Crystal record: TaCrCo (Amm2)

The starting structure is Materials Project mp-1218022.

VASP relaxed the atoms and the lattice in PBE, with PBE PAW potentials (Cr_pv, Co, Ta_pv), a 520 eV cutoff, Gaussian smearing of 0.1 eV and 3×6×6 k-points along the computed cell's own vectors. The spins are collinear and spin–orbit coupling is left out, so no moment has an orbital part. An atom's moment is the part within a sphere round it, so the atoms' moments needn't add up to the cell's.

Computing times, on virtual CPUs of a shared server
Method | k-points | Work | Runs | Total CPU time
PBE (VASP) | 3×6×6 | 1 cell of 12 atoms, relaxed | 7 | 12 h
A total includes any relaxation, mostly from another method's geometry, and further runs for band edges, spin states, other properties or references, whose cells and meshes can differ.

The PBE formation energy is against the pure elements, each relaxed by the same method, and has no fitted corrections. In a test on known compounds, such values lay typically 0.05 eV per atom from measured enthalpies, and over 0.18 in one case of ten. It doesn't show whether the crystal is stable against other compounds.

The crystal is orthorhombic (Amm2). Its 12-atom cell in POSCAR format:
TaCrCo
1.0
7.9911 0 0
0 2.4076 4.1189
0 -2.4076 4.1189
Cr Co Ta
4 4 4
Direct
0.5 0.1647 0.1647
0 0.3429 0.8325
0 0.8325 0.3429
0 0.8298 0.8298
0.744 0.0003 0.0003
0.256 0.0003 0.0003
0.5 0.6538 0.1609
0.5 0.1609 0.6538
0.6836 0.6699 0.6699
0.8107 0.3375 0.3375
0.1893 0.3375 0.3375
0.3164 0.6699 0.6699

Spin moments in μB, in the same order of atoms:
PBE: 0.00 0.00 0.00 0.00 0.00 0.00 0.00 0.00 0.00 0.00 0.00 0.00

Property | Method and value
Net spin moment of the 12-atom cell | PBE gives 0.00 μB
Formation energy | PBE gives −0.182 eV/atom
Volume | PBE gives 13.21 Å³ per atom

In PBE the state given has no atom with a moment of 0.1 μB or more, and no gap or one of under 0.1 eV. Its spins started with sizes of 3 μB on Cr and 2.5 μB on Co. The crystal was first relaxed from a start with parallel spins, and two other patterns of signs were then tried at that geometry. Both ended with much the same moments as the first. An order that wasn't tried may lie lower. The relaxation kept the symmetry of the atoms and their starting spins. Any distortions of under 0.02 Å were then averaged out.